Crystal record: GeSi9C2 (Cm)

The starting structure is that of Si (Fd-3m), with 1/6 of the Si replaced by C and 1/12 of the Si replaced by Ge in one ordered arrangement.

Structure relaxed by r2SCAN in our DFT code. Relaxed separately: PBEsol (our DFT code) and the machine-learned potential PET-OMAD-S.

Computing times, on virtual CPUs of a shared Intel Xeon (Granite Rapids) server
Method | k-points | One run
r2SCAN (our DFT code) | 9×5×4 | 3.1 min on 2 CPUs
r2SCAN (VASP) | 9×5×4 | not given
PBEsol (our DFT code) | 9×5×4 | 3.4 min on 1 CPU
TPSS (VASP) | 9×5×4 | not given
PET-OMAD-S | n/a | under 1 s on 1 CPU
One run is the wall time to compute the 12-atom cell from scratch, at fixed geometry with those k-points, plus any analysis of its bands, orbitals and charges, which differs between methods.

The formation energy's elemental references include diamond-cubic C. The density of states is a broadened average over interpolated bands, and can be 20% or more from the value at the Fermi level itself.

The crystal is monoclinic (Cm). Its primitive cell in fractional coordinates:
a, b, c = 3.589, 6.286, 9.518 Å; α, β, γ = 109°, 100.87°, 90°
C 0.0807 0.4219 0.1614
C 0.7946 0.4529 0.5893
Si 0.6197 0.5841 0.2394
Si 0.2859 0.9492 0.5718
Si 0.7527 0.6995 0.5054
Si 0.9719 0.3174 0.9439
Si 0.1219 0.1738 0.2438
Si 0.5877 0.9231 0.1754
Si 0.2554 0.2901 0.5108
Si 0.4562 0.7808 0.9124
Si 0.904 0.5646 0.8079
Ge 0.4193 0.0927 0.8385

Property | Method and value
Formation energy (eV/atom) | r2SCAN gives 0.192, PBEsol gives 0.187, PET-OMAD-S gives 0.160
Volume per atom (Å³) | r2SCAN gives 16.58, PBEsol gives 16.41, PET-OMAD-S gives 16.40
Bulk modulus (GPa) | PET-OMAD-S gives 107
Density of states within 0.4 eV of E_F (states/eV per atom) | r2SCAN gives 0.09, PBEsol gives 0.13

It has no band gap in r2SCAN. The tight-binding model GFN1-xTB has no result, as it failed a test of convergence.

At 0 K, PET-OMAD-S finds no imaginary vibration in a supercell of 48 atoms. In r2SCAN it is unstable against its elements.